Crystal record: TiRuCN (R3m)

This crystal was derived from TiMoCN (R3m; itself made from TiN by substitution) by replacing Mo by Ru.

The geometry is from r2SCAN (VASP, 520 eV cutoff) under symmetry constraints. Values from PBE (VASP) and the machine-learned potential PET-MAD-S 1.6 follow a separate relaxation.

Computing times, on virtual CPUs of a shared server
Method | k-points | One run
r2SCAN (VASP) | 16×16×16 | 2 min on 4 CPUs
PBE (VASP) | 16×16×16 | 2.9 min on 1 CPU
PET-MAD-S 1.6 | n/a | under 1 s on 1 CPU
One run is the wall time to compute the 4-atom cell from scratch, at fixed geometry with those k-points, plus any analysis of its bands, orbitals and charges, which differs between methods.

The density of states is a broadened average over interpolated bands, and can be 20% or more from the value at the Fermi level itself. The formation energy's elemental references include diamond-cubic C. The Fermi velocity is from interpolated bands, which at times puts it 10 to 20% too low.

{"space_group": "R3m (No. 160, hexagonal axes)", "abc_angstrom": [3.098, 3.098, 14.646], "angles": [90, 90, 120], "sites": [["C", "3a", 0, 0, 0.7586], ["N", "3a", 0, 0, 0.2616], ["Ti", "3a", 0, 0, 0.9968], ["Ru", "3a", 0, 0, 0.483]]}

Property | Method and value
Formation energy (eV/atom) | r2SCAN gives −0.557, PBE gives −0.407, PET-MAD-S 1.6 gives −0.589
Volume per atom (Å³) | r2SCAN gives 10.15, PBE gives 10.21, PET-MAD-S 1.6 gives 10.31
Density of states at E_F (states/eV per atom) | r2SCAN gives 0.58, PBE gives 0.67
Mean Fermi velocity (10⁵ m/s) | r2SCAN gives 2.8, PBE gives 2.4

It has no band gap in r2SCAN, and the states at the Fermi level are mainly Ru d. Local-orbital LDA in the program SIESTA disagrees on the formation energy, giving −0.737 eV/atom.

At 0 K, PET-MAD-S 1.6 finds almost no stiffness against one strain.